ScHfC2 (R-3m)

ScHfC2 was built from ScTiC2 (R-3m; itself made from TiN by substitution) by replacing Ti by Hf.

How was it computed?
PBEsol: plane-wave DFT (VASP), gave the structure
SevenNet-0: machine-learned potential, relaxed for itself

Computing times, on virtual CPUs of a shared server
Method | k-points | One run
PBEsol (VASP) | 14×14×14 | 3.4 min on 1 CPU
SevenNet-0 | n/a | under 1 s on 1 CPU
One run is the wall time to compute the 4-atom cell from scratch, at fixed geometry with those k-points, plus any analysis of its bands, orbitals and charges, which differs between methods.

The density of states is a broadened average over interpolated bands, and can be 20% or more from the value at the Fermi level itself. The formation energy's elemental references include diamond-cubic C. The Fermi velocity is from interpolated bands, which at times puts it 10 to 20% too low.

Where are the atoms?
The crystal is trigonal (R-3m). Its primitive cell in POSCAR format:
ScHfC2
1.0
0 -1.6331 2.8287
0 -1.6331 -2.8287
5.3357 1.6331 -0.9429
C Sc Hf
2 1 1
Direct
0.4949 0.7474 0.2423
0.5051 0.2526 0.7577
0 0.5 0.5
0 0 0

What does the calculation predict?
Property | PBEsol | SevenNet-0
Formation energy (eV/atom) | −0.654 | −0.715
Volume per atom (Å³) | 12.32 | 12.84
Bulk modulus (GPa) | n/a | 216
Density of states at E_F (states/eV per atom) | 0.45 | n/a
Mean Fermi velocity (10⁵ m/s) | 5.9 | n/a

It has no band gap in PBEsol, and the states at the Fermi level are mainly C p and Sc d.

What is known of its stability?
At 0 K, SevenNet-0 finds no imaginary vibration in a supercell of 16 atoms.